P2Te2SeS (P-1)

P2Te2SeS was built from SbTeSe (C2/m) by replacing 50% of the Se by S in an ordered pattern, then replacing Sb by P.

Method
Our DFT code relaxed the cell in PBEsol, with our DFT code's soft PAW datasets, plane waves to 420 eV, Gaussian smearing of 0.1 eV. That geometry also served for the hybrid HSE06 (VASP). A copy was also relaxed with r2SCAN (our DFT code).

Computing times, on virtual CPUs of a shared AMD EPYC server
Method | k-points | One run
PBEsol (our DFT code) | 6×5×5 | 1.9 min on 1 CPU
r2SCAN (our DFT code) | 6×5×5 | 68 s on 2 CPUs
HSE06 (VASP) | 3×3×3 | not given
HSE12 (VASP) | 3×3×3 | not given
One run is the wall time to compute the 12-atom cell from scratch, at fixed geometry with those k-points, plus any analysis of its bands, orbitals and charges, which differs between methods.

Spin-orbit coupling is left out of the properties listed below, though the crystal holds Te. The formation energy's elemental references include orthorhombic P and the S8 molecule.

Properties
Band gap (eV): PBEsol gives 0.29, HSE06 gives 0.89, r2SCAN gives 1.31
Formation energy (eV/atom): PBEsol gives 0.013, r2SCAN gives −0.007
Volume per atom (Å³): PBEsol gives 24.76, r2SCAN gives 29.14
Bulk modulus (GPa): r2SCAN gives 10

The machine-learned potential PET-MAD-S 1.6 has no result, as it relaxes the parent to another structure.

Stability
At 0 K, PBEsol finds no imaginary vibration at the zone centre.

Structure
The crystal is triclinic (P-1). Its primitive cell in extended XYZ format, in Å:
12
Lattice="6.674 1.8717 0.3503 4.3105 -2.0339 5.8003 2.4958 -4.028 -5.4709" pbc="T T T"
Se 9.805 -2.017 -2.401
Se 3.675 -2.173 3.081
S 7.548 -2.364 3.121
S 5.933 -1.826 -2.441
P 2.163 0.043 1.07
P 9.463 -2.149 2.203
P 4.018 -2.042 -1.524
P 11.317 -4.233 -0.39
Te 5.226 -0.06 0.847
Te 5.502 -4 0.397
Te 7.978 -0.19 0.282
Te 8.254 -4.13 -0.168